Relaxed structures: Fe2Al3Si

In Fe2Al3Si, one Fe atom in 8 was replaced by Sn, Pt or Au. All runs used one cell of 24 atoms, in which the atoms and the lattice relaxed.

Sn substituting for Fe in Fe2Al3Si (Fd-3m), 1 in 8, relaxed in r2SCAN:
{"group": "R3m", "cell": {"a": 7.77, "c": 18.426}, "sites": [["Al", "9b", 0.0641, 0.5321, 0.9821], ["Al", "9b", 0.0654, 0.5327, 0.7313], ["Al", "9b", 0.1817, 0.3634, 0.6035], ["Al", "9b", 0.2086, 0.4172, 0.8505], ["Fe", "3a", 0, 0, 0.4031], ["Fe", "9b", 0.0911, 0.5455, 0.3923], ["Fe", "9b", 0.2143, 0.4286, 0.1969], ["Si", "3a", 0, 0, 0.6308], ["Si", "9b", 0.0298, 0.5149, 0.1189], ["Sn", "3a", 0, 0, 0.8395]]}

Sn substituting for Fe in Fe2Al3Si (Fd-3m), 1 in 8, relaxed in PBEsol:
{"group": "R3m", "cell": {"a": 7.768, "c": 18.411}, "sites": [["Al", "9b", 0.0663, 0.5332, 0.9816], ["Al", "9b", 0.0678, 0.5339, 0.7309], ["Al", "9b", 0.1827, 0.3654, 0.6037], ["Al", "9b", 0.2089, 0.4179, 0.8509], ["Fe", "3a", 0, 0, 0.4026], ["Fe", "9b", 0.0903, 0.5452, 0.3926], ["Fe", "9b", 0.2139, 0.4279, 0.1971], ["Si", "3a", 0, 0, 0.631], ["Si", "9b", 0.0305, 0.5153, 0.1189], ["Sn", "3a", 0, 0, 0.839]]}

Sn substituting for Fe in Fe2Al3Si (Fd-3m), 1 in 8, relaxed in HSE06:
{"group": "R3m", "cell": {"a": 7.745, "c": 18.386}, "sites": [["Al", "9b", 0.0646, 0.5323, 0.982], ["Al", "9b", 0.0675, 0.5337, 0.7314], ["Al", "9b", 0.1812, 0.3624, 0.6034], ["Al", "9b", 0.2084, 0.4167, 0.8504], ["Fe", "3a", 0, 0, 0.4027], ["Fe", "9b", 0.0892, 0.5446, 0.3918], ["Fe", "9b", 0.2148, 0.4295, 0.1979], ["Si", "3a", 0, 0, 0.6321], ["Si", "9b", 0.032, 0.516, 0.1189], ["Sn", "3a", 0, 0, 0.8379]]}

Sn substituting for Fe in Fe2Al3Si (Fd-3m), 1 in 8, relaxed in HSEsol:
{"group": "R3m", "cell": {"a": 7.696, "c": 18.275}, "sites": [["Al", "9b", 0.0645, 0.5323, 0.982], ["Al", "9b", 0.0674, 0.5337, 0.7314], ["Al", "9b", 0.1817, 0.3634, 0.6034], ["Al", "9b", 0.2082, 0.4164, 0.8504], ["Fe", "3a", 0, 0, 0.4028], ["Fe", "9b", 0.0898, 0.5449, 0.3919], ["Fe", "9b", 0.2149, 0.4298, 0.1978], ["Si", "3a", 0, 0, 0.6319], ["Si", "9b", 0.0321, 0.5161, 0.119], ["Sn", "3a", 0, 0, 0.8372]]}

Pt substituting for Fe in Fe2Al3Si (Fd-3m), 1 in 8, spin-polarized, relaxed in r2SCAN (doubtful: the cells may be in different spin or electronic states, so their differences needn't come from the stated change):
{"group": "R3m", "cell": {"a": 7.641, "c": 18.578}, "sites": [["Al", "9b", 0.0641, 0.532, 0.7327], ["Al", "9b", 0.0662, 0.5331, 0.9833], ["Al", "9b", 0.1905, 0.3809, 0.6018], ["Al", "9b", 0.205, 0.41, 0.849], ["Fe", "3a", 0, 0, 0.408], ["Fe", "9b", 0.093, 0.5465, 0.3882], ["Fe", "9b", 0.2147, 0.4294, 0.1964], ["Pt", "3a", 0, 0, 0.8476], ["Si", "3a", 0, 0, 0.6278], ["Si", "9b", 0.0113, 0.5057, 0.1207]]}

Pt substituting for Fe in Fe2Al3Si (Fd-3m), 1 in 8, spin-polarized, relaxed in PBEsol:
{"group": "R3m", "cell": {"a": 7.622, "c": 18.517}, "sites": [["Al", "9b", 0.0658, 0.5329, 0.7328], ["Al", "9b", 0.0663, 0.5332, 0.9832], ["Al", "9b", 0.1905, 0.381, 0.6015], ["Al", "9b", 0.2043, 0.4087, 0.849], ["Fe", "3a", 0, 0, 0.4084], ["Fe", "9b", 0.094, 0.547, 0.3878], ["Fe", "9b", 0.2136, 0.4272, 0.1967], ["Pt", "3a", 0, 0, 0.8469], ["Si", "3a", 0, 0, 0.6262], ["Si", "9b", 0.0119, 0.5059, 0.1217]]}

Au substituting for Fe in Fe2Al3Si (Fd-3m), 1 in 8, spin-polarized, relaxed in r2SCAN (doubtful: the cells may be in different spin or electronic states, so their differences needn't come from the stated change):
{"group": "R3m", "cell": {"a": 7.681, "c": 18.592}, "sites": [["Al", "9b", 0.0627, 0.5314, 0.7319], ["Al", "9b", 0.0663, 0.5331, 0.9832], ["Al", "9b", 0.1869, 0.3737, 0.6028], ["Al", "9b", 0.2079, 0.4157, 0.8484], ["Au", "3a", 0, 0, 0.8492], ["Fe", "3a", 0, 0, 0.4062], ["Fe", "9b", 0.0914, 0.5457, 0.3896], ["Fe", "9b", 0.2151, 0.4302, 0.1966], ["Si", "3a", 0, 0, 0.6301], ["Si", "9b", 0.0167, 0.5084, 0.119]]}

Au substituting for Fe in Fe2Al3Si (Fd-3m), 1 in 8, spin-polarized, relaxed in PBEsol:
{"group": "R3m", "cell": {"a": 7.663, "c": 18.489}, "sites": [["Al", "9b", 0.0661, 0.5331, 0.7319], ["Al", "9b", 0.067, 0.5335, 0.9828], ["Al", "9b", 0.1872, 0.3744, 0.6022], ["Al", "9b", 0.2071, 0.4142, 0.8487], ["Au", "3a", 0, 0, 0.8481], ["Fe", "3a", 0, 0, 0.4071], ["Fe", "9b", 0.0934, 0.5467, 0.3892], ["Fe", "9b", 0.2136, 0.4272, 0.197], ["Si", "3a", 0, 0, 0.6276], ["Si", "9b", 0.0169, 0.5084, 0.1206]]}
